Hf4Ti3C2N5 (R3m)

The starting structure is that of HfN (Fm-3m), with 3/7 of the Hf replaced by Ti and 2/7 of the N replaced by C in one ordered arrangement.

How was it computed?
Our DFT code relaxed the cell in r2SCAN, with our DFT code's soft PAW datasets, plane waves to 500 eV, Gaussian smearing of 0.1 eV. A copy was also relaxed with the machine-learned potential PET-OMat-S and the hybrid HSE06 (our DFT code).

Computing times, on virtual CPUs of a shared AMD EPYC server
Method | k-points | One run
r2SCAN (our DFT code) | 11×11×11 | 3.3 min on 8 CPUs
r2SCAN (VASP) | 11×11×11 | not given
MS0 (VASP) | 11×11×11 | not given
r2SCAN+SOC (our DFT code) | 11×11×11 | 4.8 min on 12 CPUs
HSE06 (our DFT code) | 10×10×10 | 2.4 min on 16 CPUs
HISS (our DFT code) | 10×10×10 | 2.5 min on 16 CPUs
PET-OMat-S | n/a | under 1 s on 1 CPU
One run is the wall time to compute the 14-atom cell from scratch, at fixed geometry with those k-points, plus any analysis of its bands, orbitals and charges, which differs between methods.

The formation energy's elemental references include diamond-cubic C. HSE06 tends to make a metal's bands too wide and its moments too large, so a GGA is often nearer to measurement. The density of states is a broadened average over interpolated bands, and can be 20% or more from the value at the Fermi level itself. The k-mesh alone can make changes of about 3% in the density of states, so its trend here is hardly resolved.

Where are the atoms?
The crystal is trigonal, R3m (No. 160, hexagonal axes), with a = 3.153 Å, c = 53.585 Å. Its sites are C 3a (0, 0, 0.6430), 3a (0, 0, 0.4985); N 3a (0, 0, 0.9300), 3a (0, 0, 0.2161), 3a (0, 0, 0.7857), 3a (0, 0, 0.0706), 3a (0, 0, 0.3558); Ti 3a (0, 0, 0.9977), 3a (0, 0, 0.2879), 3a (0, 0, 0.1433); Hf 3a (0, 0, 0.5737), 3a (0, 0, 0.8560), 3a (0, 0, 0.4290), 3a (0, 0, 0.7125).

What does the calculation predict?
Property | r2SCAN | PET-OMat-S | HSE06
Formation energy (eV/atom) | −1.681 | −1.566 | −1.581
Bulk modulus (GPa) | n/a | 241 | n/a
Density of states within 0.4 eV of E_F (states/eV per atom) | 0.30 | n/a | 0.24

What is known of its stability?
At 0 K, PET-OMat-S finds no imaginary vibration in a supercell of 56 atoms.